Ge2V2S5 (P-3m1)

This crystal was modelled from Ge2Ti2Te5 (P-3m1; itself made from Ge2Sb2Te5 by substitution) by replacing Te by S, then replacing Ti by V.

How was it computed?
Structure relaxed by rev-vdW-DF2 in the program VASP.

Computing times, on virtual CPUs of a shared server
Method | k-points | One run
rev-vdW-DF2 (VASP) | 10×10×2 | not given
r2SCAN (GPAW) | 10×10×2 | 2.8 min on 6 CPUs
One run is the wall time to compute the 9-atom cell from scratch, at fixed geometry with those k-points, plus any analysis of its bands, orbitals and charges, which differs between methods.

A machine-learned potential finds that this structure, once disturbed, distorts and gains at least 52 meV per atom. The density of states is a broadened average over interpolated bands, and can be 20% or more from the value at the Fermi level itself. The formation energy's elemental references include the S8 molecule.

What does the calculation predict?
Method | Formation energy (eV/atom) | Volume per atom (Å³) | Density of states at E_F (states/eV per atom)
rev-vdW-DF2 | −0.659 | 17.61 | 0.63

It has no band gap in rev-vdW-DF2, and the states at the Fermi level are mainly V d.

Where are the atoms?
The crystal is trigonal (P-3m1). Its primitive cell in fractional coordinates:
a, b, c = 3.222, 3.222, 17.632 Å; α, β, γ = 90°, 90°, 120°
V 0 0 0.661
V 0 0 0.339
Ge 0.3333 0.6667 0.8981
Ge 0.6667 0.3333 0.1019
S 0 0 0
S 0.6667 0.3333 0.7437
S 0.3333 0.6667 0.2563
S 0.3333 0.6667 0.5794
S 0.6667 0.3333 0.4206